Relaxed structures: WReS2Se2

In WReS2Se2, every Re atom was replaced by Mo, Hf or Ta. Each began in the structure of WReS2Se2, and the atoms and the lattice relaxed within its symmetry.

WTaS2Se2 (P3m1), held on the lattice of WReS2Se2, relaxed in PBE+D3(BJ) (GPAW):
{"group": "P3m1", "cell": {"a": 3.185, "c": 12.44}, "sites": [["S", "1a", 0, 0, 0.1157], ["S", "1c", "2/3", "1/3", 0.6217], ["Se", "1a", 0, 0, 0.3871], ["Se", "1c", "2/3", "1/3", 0.8854], ["Ta", "1c", "2/3", "1/3", 0.2438], ["W", "1a", 0, 0, 0.7463]]}
